Relaxed structures: AgAl3

One point defect at a time was put into AgAl3: Al-on-Ag antisite; Al vacancy (next to 2 Ag and 10 Al); Ag-on-Al antisite (next to 4 Ag and 8 Al). The perfect cell has 32 atoms. Its lattice was held, and the atoms relaxed.

AgAl3 (Cmmm), relaxed in PBEsol (GPAW):
{"group": "Cmmm", "cell": {"a": 5.78, "b": 8.055, "c": 2.809}, "sites": [["Ag", "2b", 0, 0.5, 0], ["Al", "2a", 0, 0, 0], ["Al", "4f", 0.25, 0.25, 0.5]]}

A neutral Al-on-Ag antisite in AgAl3 (Cmmm), 32-atom cell, relaxed in PBEsol (GPAW):
{"group": "Fmmm", "cell": {"a": 11.237, "b": 11.56, "c": 16.11}, "sites": [["Ag", "4a", 0, 0, 0], ["Ag", "8c", 0, 0.25, 0.25], ["Ag", "8f", 0.25, 0.25, 0.25], ["Ag", "8g", 0.2441, 0, 0.5], ["Al", "4b", 0, 0, 0.5], ["Al", "8d", 0.25, 0, 0.25], ["Al", "8e", 0.25, 0.25, 0], ["Al", "8h", 0, 0.2493, 0], ["Al", "8i", 0, 0, 0.2512], ["Al", "32p", 0.1245, 0.1259, 0.3743], ["Al", "32p", 0.1246, 0.1241, 0.1253]]}

A neutral Al vacancy (next to 2 Ag and 10 Al) in AgAl3 (Cmmm), 32-atom cell, relaxed in PBEsol (GPAW):
{"group": "Fmmm", "cell": {"a": 11.237, "b": 11.56, "c": 16.11}, "sites": [["Ag", "8d", 0.25, 0, 0.25], ["Ag", "8e", 0.25, 0.25, 0], ["Ag", "8h", 0, 0.2466, 0], ["Ag", "8i", 0, 0, 0.247], ["Al", "4b", 0, 0, 0.5], ["Al", "8c", 0, 0.25, 0.25], ["Al", "8f", 0.25, 0.25, 0.25], ["Al", "8g", 0.2459, 0, 0], ["Al", "32p", 0.1237, 0.1232, 0.1223], ["Al", "32p", 0.124, 0.1248, 0.3751]]}

A neutral Ag-on-Al antisite (next to 4 Ag and 8 Al) in AgAl3 (Cmmm), 32-atom cell, relaxed in PBEsol (GPAW):
{"group": "C2/m", "cell": {"a": 11.56, "b": 11.237, "c": 9.914, "beta": 125.66}, "sites": [["Ag", "2a", 0, 0, 0], ["Ag", "8j", 0.2438, 0.3742, 0.7448], ["Ag", "8j", 0.2486, 0.1248, 0.7545], ["Al", "2b", 0, 0.5, 0], ["Al", "2c", 0, 0, 0.5], ["Al", "2d", 0, 0.5, 0.5], ["Al", "4e", 0.25, 0.25, 0], ["Al", "4f", 0.25, 0.25, 0.5], ["Al", "4g", 0, 0.2487, 0], ["Al", "4h", 0, 0.2483, 0.5], ["Al", "4i", 0.2476, 0.5, 0.4945], ["Al", "4i", 0.2488, 0, 0.0033], ["Al", "8j", 0.0007, 0.3747, 0.2479], ["Al", "8j", 0.0036, 0.1246, 0.2501]]}
